Relaxed structures: NbFeSb

Films of NbFeSb with (110) faces were cut to different thicknesses. Each has the bulk's composition, and bare surfaces. Indices refer to the conventional cell of the ordered crystal (F-43m). The in-plane lattice was held at the bulk's, and all atoms relaxed.

The (110) surface of NbFeSb (F-43m), 4.2 Å film, relaxed in r2SCAN (VASP):
6
Lattice="5.9229 0 0 0 4.1881 0 0 0 15.0816" pbc="T T F"
Sb 0.033 2.094 6.238
Fe 4.464 0 6.699
Nb 2.907 2.094 6.702
Nb 5.869 0 8.38
Fe 1.502 2.094 8.382
Sb 2.994 0 8.843

The (110) surface of NbFeSb (F-43m), 4.2 Å film, relaxed in PBEsol (VASP):
6
Lattice="5.8876 0 0 0 4.1631 0 0 0 15.0816" pbc="T T F"
Sb 0.032 2.082 6.253
Fe 4.41 0 6.698
Nb 2.918 2.082 6.704
Nb 5.862 0 8.377
Fe 1.466 2.082 8.384
Sb 2.976 0 8.828

The (110) surface of NbFeSb (F-43m), 6.2 Å film, relaxed in r2SCAN (VASP):
9
Lattice="5.9229 0 0 0 4.1881 0 0 0 17.1632" pbc="T T F"
Sb 0.069 2.094 6.345
Fe 4.418 0 6.64
Nb 2.973 2.094 6.596
Sb 2.883 0 8.582
Nb 5.823 0 8.582
Fe 1.546 2.094 8.582
Fe 4.418 0 10.523
Nb 2.973 2.094 10.567
Sb 0.069 2.094 10.818

The (110) surface of NbFeSb (F-43m), 6.2 Å film, relaxed in PBEsol (VASP):
9
Lattice="5.8876 0 0 0 4.1631 0 0 0 17.1632" pbc="T T F"
Sb 0.069 2.082 6.362
Fe 4.389 0 6.647
Nb 2.964 2.082 6.602
Sb 2.859 0 8.582
Nb 5.793 0 8.582
Fe 1.525 2.082 8.582
Fe 4.389 0 10.516
Nb 2.964 2.082 10.561
Sb 0.069 2.082 10.801

The (110) surface of NbFeSb (F-43m), 8.3 Å film, relaxed in r2SCAN (VASP):
12
Lattice="5.9229 0 0 0 4.1881 0 0 0 19.2448" pbc="T T F"
Sb 0.076 2.094 6.282
Nb 2.981 2.094 6.622
Fe 4.404 0 6.661
Nb 5.883 0 8.465
Fe 1.503 2.094 8.51
Sb 2.923 0 8.676
Sb 5.884 2.094 10.569
Fe 4.464 0 10.735
Nb 2.921 2.094 10.78
Nb 0.019 0 12.623
Fe 1.442 2.094 12.584
Sb 3.037 0 12.963

The (110) surface of NbFeSb (F-43m), 8.3 Å film, relaxed in PBEsol (VASP):
12
Lattice="5.8876 0 0 0 4.1631 0 0 0 19.2448" pbc="T T F"
Sb 0.067 2.082 6.309
Nb 2.967 2.082 6.628
Fe 4.374 0 6.674
Nb 5.854 0 8.477
Fe 1.494 2.082 8.519
Sb 2.907 0 8.686
Sb 5.85 2.082 10.559
Fe 4.438 0 10.726
Nb 2.91 2.082 10.767
Nb 0.023 0 12.617
Fe 1.43 2.082 12.57
Sb 3.011 0 12.936

The (110) surface of NbFeSb (F-43m), 10.4 Å film, relaxed in r2SCAN (VASP):
15
Lattice="5.9229 0 0 0 4.1881 0 0 0 21.3264" pbc="T T F"
Sb 0.077 2.094 6.297
Fe 4.413 0 6.634
Nb 2.969 2.094 6.599
Nb 5.866 0 8.497
Fe 1.516 2.094 8.531
Sb 2.917 0 8.618
Fe 4.43 0 10.663
Sb 0.016 2.094 10.663
Nb 2.979 2.094 10.663
Sb 2.917 0 12.709
Nb 5.866 0 12.829
Fe 1.516 2.094 12.795
Fe 4.413 0 14.692
Nb 2.969 2.094 14.728
Sb 0.077 2.094 15.03

The (110) surface of NbFeSb (F-43m), 10.4 Å film, relaxed in PBEsol (VASP):
15
Lattice="5.8876 0 0 0 4.1631 0 0 0 21.3264" pbc="T T F"
Sb 0.074 2.082 6.327
Nb 2.961 2.082 6.617
Fe 4.383 0 6.655
Nb 5.834 0 8.511
Fe 1.501 2.082 8.544
Sb 2.896 0 8.634
Fe 4.406 0 10.663
Sb 0.019 2.082 10.663
Nb 2.962 2.082 10.663
Sb 2.896 0 12.692
Nb 5.834 0 12.815
Fe 1.501 2.082 12.782
Fe 4.383 0 14.672
Nb 2.961 2.082 14.709
Sb 0.074 2.082 15
